Cubic LiZrIrSn from first principles

LiZrIrSn was derived from LiHfIrSn (F-43m) by replacing Hf by Zr, then rearranging the Li and Ir atoms into a pattern of space group P-43m.

How was it computed?
The geometry is from r2SCAN (VASP, 520 eV cutoff) under symmetry constraints. Values from PBEsol (VASP) and the machine-learned potential PET-OMAD-S follow a separate relaxation.

Computing times, on virtual CPUs of a shared Intel Xeon server
Method | k-points | One run
r2SCAN (VASP) | 5×5×5 | not given
r2SCAN (GPAW) | 5×5×5 | 13 min on 8 CPUs
PBEsol (VASP) | 5×5×5 | not given
SCAN (VASP) | 5×5×5 | not given
HSE06 (VASP) | 3×3×3 | not given
PET-OMAD-S | n/a | under 1 s on 1 CPU
One run is the wall time to compute the 16-atom cell from scratch, at fixed geometry with those k-points, plus any analysis of its bands, orbitals and charges, which differs between methods.

A machine-learned potential finds that this structure, once disturbed, distorts and gains at least 27 meV per atom. The density of states is a broadened average over interpolated bands, and can be 20% or more from the value at the Fermi level itself.

Where are the atoms?
The crystal is cubic (P-43m). Its primitive cell in fractional coordinates:
a, b, c = 6.51, 6.51, 6.51 Å; α, β, γ = 90°, 90°, 90°
Li 0 0 0
Li 0 0.5 0.5
Li 0.5 0 0.5
Li 0 0 0.5
Ir 0.5 0.5 0
Ir 0.5 0.5 0.5
Ir 0.5 0 0
Ir 0 0.5 0
Sn 0.2397 0.7603 0.7397
Sn 0.2397 0.2397 0.2603
Sn 0.7603 0.7603 0.2603
Sn 0.7603 0.2397 0.7397
Zr 0.742 0.258 0.242
Zr 0.742 0.742 0.758
Zr 0.258 0.258 0.758
Zr 0.258 0.742 0.242

What does the calculation predict?
Method | Formation energy (eV/atom) | Volume per atom (Å³) | Density of states within 0.4 eV of E_F (states/eV per atom)
r2SCAN | −0.564 | 17.25 | 0.50
PBEsol | −0.527 | 16.81 | 0.50
PET-OMAD-S | −0.527 | 16.96 | n/a

It has no band gap in r2SCAN, and the states at the Fermi level are mainly Ir d and Zr d. TASK in the program VASP has no result, as it failed a test of convergence.

What is known of its stability?
At 0 K, PET-OMAD-S finds it unstable, with imaginary vibration at the zone centre (down to 54i cm⁻¹). In r2SCAN another ordering, of space group F-43m, lies 312 meV/atom lower.